Relaxed structures: GeBi4Te7

In GeBi4Te7, every Ge atom was replaced by Cd or Pb. Each began in the structure of GeBi4Te7, and the atoms and the lattice relaxed within its symmetry.

PbBi4Te7 (P-3m1), relaxed in rev-vdW-DF2 (VASP):
{"group": "P-3m1", "cell": {"a": 4.453, "c": 24.217}, "sites": [["Bi", "2d", "1/3", "2/3", 0.6649], ["Bi", "2d", "1/3", "2/3", 0.9164], ["Pb", "1b", 0, 0, 0.5], ["Te", "1a", 0, 0, 0], ["Te", "2c", 0, 0, 0.2645], ["Te", "2d", "1/3", "2/3", 0.1547], ["Te", "2d", "1/3", "2/3", 0.4189]]}

CdBi4Te7 (P-3m1), held on the lattice of GeBi4Te7, relaxed in rev-vdW-DF2 (VASP):
{"group": "P-3m1", "cell": {"a": 4.389, "c": 23.987}, "sites": [["Bi", "2d", "1/3", "2/3", 0.6561], ["Bi", "2d", "1/3", "2/3", 0.9144], ["Cd", "1b", 0, 0, 0.5], ["Te", "1a", 0, 0, 0], ["Te", "2c", 0, 0, 0.2714], ["Te", "2d", "1/3", "2/3", 0.1586], ["Te", "2d", "1/3", "2/3", 0.4303]]}
